Relaxed structures: PbAl2S4

In PbAl2S4, one Al atom in 8 was replaced by Zn, Ga or Cd. All runs used one cell of 28 atoms, in which the atoms and the lattice relaxed.

PbAl2S4 (Cccm), relaxed in PBE (CP2K):
{"group": "Cccm", "cell": {"a": 5.956, "b": 10.579, "c": 10.621}, "sites": [["Al", "8l", 0.0014, 0.238, 0], ["Pb", "4b", 0, 0.5, 0.25], ["S", "8k", 0.25, 0.25, 0.162], ["S", "8l", 0.2309, 0.4114, 0.5]]}

Zn substituting for Al in PbAl2S4 (Cccm), 1 in 8, relaxed in PBEsol (VASP):
28
Lattice="-5.9421 -0.0185 0 -2.9548 5.0991 0 0 0 -20.4906" pbc="T T T"
S -4.335 0.822 -20.469
Al -5.934 2.407 -20.457
S -4.551 4.238 -20.462
Al -2.948 2.654 -20.442
S -1.463 2.525 -18.741
Pb -5.952 5.078 -17.766
S -4.409 2.589 -17.126
S -1.662 0.859 -15.368
Zn -5.923 2.381 -15.368
Al -2.998 2.729 -15.368
S -7.37 4.318 -15.368
S -4.409 2.589 -13.61
Pb -5.952 5.078 -12.97
S -1.463 2.525 -11.995
S -4.335 0.822 -10.267
Al -5.934 2.407 -10.279
Al -2.948 2.654 -10.294
S -4.551 4.238 -10.274
S -1.476 2.543 -8.559
Pb -5.916 5.083 -7.728
S -4.444 2.533 -6.84
S -1.582 0.837 -5.123
Al -5.92 2.4 -5.123
Al -2.967 2.668 -5.123
S -7.305 4.23 -5.123
S -4.444 2.533 -3.405
Pb -5.916 5.083 -2.517
S -1.476 2.543 -1.686

Zn substituting for Al in PbAl2S4 (Cccm), 1 in 8, relaxed in PBE (CP2K):
28
Lattice="-5.9899 -0.0093 0 -2.9869 5.2677 0 0 0 -21.1705" pbc="T T T"
S -4.376 0.915 -21.166
Al -5.987 2.5 -21.16
Al -2.979 2.741 -21.162
S -1.49 2.62 -19.45
Pb -3.06 0.07 -18.38
S -4.412 2.651 -17.634
S -1.67 0.913 -15.878
Zn -5.959 2.463 -15.878
Al -2.999 2.788 -15.878
S -7.413 4.39 -15.878
S -4.412 2.651 -14.122
Pb -3.06 0.07 -13.376
S -1.49 2.62 -12.306
S -4.376 0.915 -10.589
Al -5.987 2.5 -10.596
Al -2.979 2.741 -10.593
S -4.594 4.322 -10.58
S -1.487 2.621 -8.874
Pb -5.969 5.231 -7.968
S -4.491 2.621 -7.008
S -1.61 0.926 -5.293
Al -5.981 2.494 -5.293
Al -3.002 2.756 -5.293
S -7.373 4.323 -5.293
S -4.491 2.621 -3.577
Pb -5.969 5.231 -2.617
S -1.487 2.621 -1.711
S -4.594 4.322 -0.006

Ga substituting for Al in PbAl2S4 (Cccm), 1 in 8, relaxed in PBEsol (VASP):
28
Lattice="-5.9244 0.0023 0 -2.9642 5.1444 0 0 0 -20.7036" pbc="T T T"
S -1.486 2.571 -18.981
Pb -2.965 0.007 -18.118
S -4.42 2.584 -17.262
S -1.595 0.861 -15.528
Ga -5.906 2.446 -15.528
Al -2.961 2.706 -15.528
S -7.3 4.303 -15.528
S -4.42 2.584 -13.793
Pb -2.965 0.007 -12.938
S -1.486 2.571 -12.074
S -4.343 0.863 -10.35
Al -5.936 2.45 -10.351
Al -2.958 2.692 -10.35
S -4.552 4.277 -10.35
S -1.485 2.568 -8.629
Pb -2.964 0.003 -7.763
S -4.446 2.568 -6.898
S -1.589 0.861 -5.176
Al -5.919 2.449 -5.176
Al -2.973 2.69 -5.176
S -7.303 4.277 -5.176
S -4.446 2.568 -3.454
Pb -2.964 0.003 -2.588
S -1.485 2.568 -1.723
S -4.343 0.863 -0.002
Al -5.936 2.45 0
Al -2.958 2.692 -0.002
S -4.552 4.277 -0.002

Ga substituting for Al in PbAl2S4 (Cccm), 1 in 8, relaxed in PBE (CP2K):
28
Lattice="-5.9715 0.0014 0 -2.987 5.2923 0 0 0 -21.2504" pbc="T T T"
S -1.499 2.647 -19.534
Pb -2.996 0.044 -18.599
S -4.425 2.662 -17.679
S -1.611 0.928 -15.938
Ga -5.931 2.511 -15.938
Al -2.965 2.785 -15.938
S -7.342 4.381 -15.938
S -4.425 2.662 -14.197
Pb -2.996 0.044 -13.276
S -1.499 2.647 -12.341
S -4.37 0.938 -10.625
Al -5.985 2.517 -10.623
Al -2.983 2.771 -10.618
S -4.598 4.348 -10.615
S -1.496 2.638 -8.902
Pb -5.974 5.264 -7.967
S -4.495 2.641 -7.032
S -1.624 0.936 -5.313
Al -5.98 2.515 -5.313
Al -3.011 2.768 -5.313
S -7.367 4.347 -5.313
S -4.495 2.641 -3.593
Pb -5.974 5.264 -2.658
S -1.496 2.638 -1.723
S -4.37 0.938 0
Al -5.985 2.517 -0.002
Al -2.983 2.771 -0.008
S -4.598 4.348 -0.01

Cd substituting for Al in PbAl2S4 (Cccm), 1 in 8, relaxed in PBEsol (VASP):
28
Lattice="-6.0191 -0.0451 0 -2.9701 5.1187 0 0 0 -20.4397" pbc="T T T"
Al -2.965 2.642 -20.395
S -4.593 4.22 -20.419
S -7.459 2.452 -18.721
Pb -6.051 4.985 -17.76
S -4.383 2.788 -17.165
S -1.987 0.946 -15.33
Cd -5.756 1.709 -15.33
Al -3.072 2.939 -15.33
S -7.565 4.493 -15.33
S -4.383 2.788 -13.494
Pb -6.051 4.985 -12.9
S -7.459 2.452 -11.938
Al -2.965 2.642 -10.264
S -4.374 0.82 -10.2
Al -5.992 2.393 -10.211
S -4.593 4.22 -10.24
S -1.49 2.562 -8.521
Pb -2.991 -0.009 -7.693
S -4.479 2.538 -6.816
S -1.583 0.861 -5.11
Al -5.977 2.391 -5.11
Al -2.981 2.689 -5.11
S -7.374 4.219 -5.11
S -4.479 2.538 -3.404
Pb -2.991 -0.009 -2.526
S -1.49 2.562 -1.699
S -4.374 0.82 -0.02
Al -5.992 2.393 -0.009

Cd substituting for Al in PbAl2S4 (Cccm), 1 in 8, relaxed in PBE (CP2K):
28
Lattice="-6.0636 -0.0283 0 -3.0084 5.3835 0 0 0 -20.9036" pbc="T T T"
Al -2.998 2.777 -20.854
S -4.634 4.362 -20.883
S -7.512 2.598 -19.199
Pb -6.128 5.087 -18.111
S -4.461 2.93 -17.499
S -2.087 1.087 -15.678
Cd -5.808 1.677 -15.678
Al -3.141 3.104 -15.678
S -7.691 4.693 -15.678
S -4.461 2.93 -13.857
Pb -6.128 5.087 -13.245
S -7.512 2.598 -12.156
Al -2.998 2.777 -10.501
S -4.634 4.362 -10.473
S -4.407 0.954 -10.429
Al -6.037 2.536 -10.421
S -1.518 2.694 -8.753
Pb -3.028 0.153 -7.876
S -4.471 2.701 -6.928
S -1.558 1.014 -5.226
Al -5.986 2.57 -5.226
Al -2.96 2.845 -5.226
S -7.386 4.394 -5.226
S -4.471 2.701 -3.524
Pb -3.028 0.153 -2.576
S -1.518 2.694 -1.698
S -4.407 0.954 -0.023
Al -6.037 2.536 -0.031
